Relaxed structures: Nb2VCN2

In Nb2VCN2, a fraction x of the V atoms was replaced by Ta. Every composition used one cell of 12 atoms with 2 of these sites, and the atoms and the lattice relaxed.

Nb2VCN2 (Amm2), relaxed in r2SCAN (VASP):
{"group": "Amm2", "cell": {"a": 2.805, "b": 2.92, "c": 15.106}, "sites": [["C", "2a", 0, 0, 0.4392], ["N", "2a", 0, 0, 0.1125], ["N", "2a", 0, 0, 0.7813], ["Nb", "2b", 0.5, 0, 0.2256], ["Nb", "2b", 0.5, 0, 0.5522], ["V", "2b", 0.5, 0, 0.8896]]}

Nb2VCN2 (Amm2), relaxed in PBEsol (VASP):
{"group": "Amm2", "cell": {"a": 2.789, "b": 2.899, "c": 14.984}, "sites": [["C", "2a", 0, 0, 0.4389], ["N", "2a", 0, 0, 0.1123], ["N", "2a", 0, 0, 0.7819], ["Nb", "2b", 0.5, 0, 0.2258], ["Nb", "2b", 0.5, 0, 0.5523], ["V", "2b", 0.5, 0, 0.8891]]}

Nb4TaVC2N4 (Cm), relaxed in PBEsol (VASP):
{"group": "Cm", "cell": {"a": 5.867, "b": 5.637, "c": 7.754, "beta": 100.9}, "sites": [["C", "4b", 0.4712, 0.25, 0.8849], ["N", "4b", 0.1394, 0.2529, 0.5576], ["N", "4b", 0.3062, 0.2492, 0.2245], ["Nb", "2a", 0.0268, 0, 0.1088], ["Nb", "2a", 0.0276, 0.5, 0.1087], ["Nb", "2a", 0.3595, 0.5, 0.4465], ["Nb", "2a", 0.3637, 0, 0.4465], ["Ta", "2a", 0.1946, 0, 0.7787], ["V", "2a", 0.1943, 0.5, 0.7768]]}

Nb2TaCN2 (Amm2), relaxed in r2SCAN (VASP):
{"group": "Amm2", "cell": {"a": 2.867, "b": 2.987, "c": 15.483}, "sites": [["C", "2a", 0, 0, 0.4444], ["N", "2a", 0, 0, 0.1124], ["N", "2a", 0, 0, 0.7769], ["Nb", "2b", 0.5, 0, 0.2216], ["Nb", "2b", 0.5, 0, 0.5558], ["Ta", "2b", 0.5, 0, 0.8891]]}

Nb2TaCN2 (Amm2), relaxed in PBEsol (VASP):
{"group": "Amm2", "cell": {"a": 2.851, "b": 2.967, "c": 15.373}, "sites": [["C", "2a", 0, 0, 0.4447], ["N", "2a", 0, 0, 0.1122], ["N", "2a", 0, 0, 0.7767], ["Nb", "2b", 0.5, 0, 0.2216], ["Nb", "2b", 0.5, 0, 0.556], ["Ta", "2b", 0.5, 0, 0.8889]]}
